Relaxed structures: Sr2HfTiO6

Biaxial strain was applied to Sr2HfTiO6 in the (001) plane. Positive strain is tensile. The atoms and the rest of the lattice relaxed, so that the only stress is the imposed one.

Sr2HfTiO6 (I4/m), -3% biaxial strain in the (001) plane, relaxed in PBEsol (VASP):
{"group": "I4/m", "cell": {"a": 5.432, "c": 8.208}, "sites": [["Hf", "2a", 0, 0, 0], ["O", "4e", 0, 0, 0.2541], ["O", "8h", 0.1875, 0.7022, 0.5], ["Sr", "4d", 0, 0.5, 0.25], ["Ti", "2b", 0, 0, 0.5]]}

Sr2HfTiO6 (I4/m), -1.5% biaxial strain in the (001) plane, relaxed in PBEsol (VASP):
{"group": "I4/m", "cell": {"a": 5.516, "c": 8.121}, "sites": [["Hf", "2a", 0, 0, 0], ["O", "4e", 0, 0, 0.255], ["O", "8h", 0.1945, 0.7082, 0.5], ["Sr", "4d", 0, 0.5, 0.25], ["Ti", "2b", 0, 0, 0.5]]}

Sr2HfTiO6 (I4/m), +1.5% biaxial strain in the (001) plane, relaxed in PBEsol (VASP):
{"group": "I4/m", "cell": {"a": 5.684, "c": 7.973}, "sites": [["Hf", "2a", 0, 0, 0], ["O", "4e", 0, 0, 0.2566], ["O", "8h", 0.2079, 0.7194, 0.5], ["Sr", "4d", 0, 0.5, 0.25], ["Ti", "2b", 0, 0, 0.5]]}

Sr2HfTiO6 (I4/m), +3% biaxial strain in the (001) plane, relaxed in PBEsol (VASP):
{"group": "I4/m", "cell": {"a": 5.768, "c": 7.912}, "sites": [["Hf", "2a", 0, 0, 0], ["O", "4e", 0, 0, 0.2574], ["O", "8h", 0.2141, 0.7242, 0.5], ["Sr", "4d", 0, 0.5, 0.25], ["Ti", "2b", 0, 0, 0.5]]}

Sr2HfTiO6 (I4/m), +3% biaxial strain in the (001) plane, other dimensions held, relaxed in PBEsol (VASP):
{"group": "I4/m", "cell": {"a": 5.768, "c": 8.042}, "sites": [["Hf", "2a", 0, 0, 0], ["O", "4e", 0, 0, 0.2568], ["O", "8h", 0.2131, 0.7237, 0.5], ["Sr", "4d", 0, 0.5, 0.25], ["Ti", "2b", 0, 0, 0.5]]}
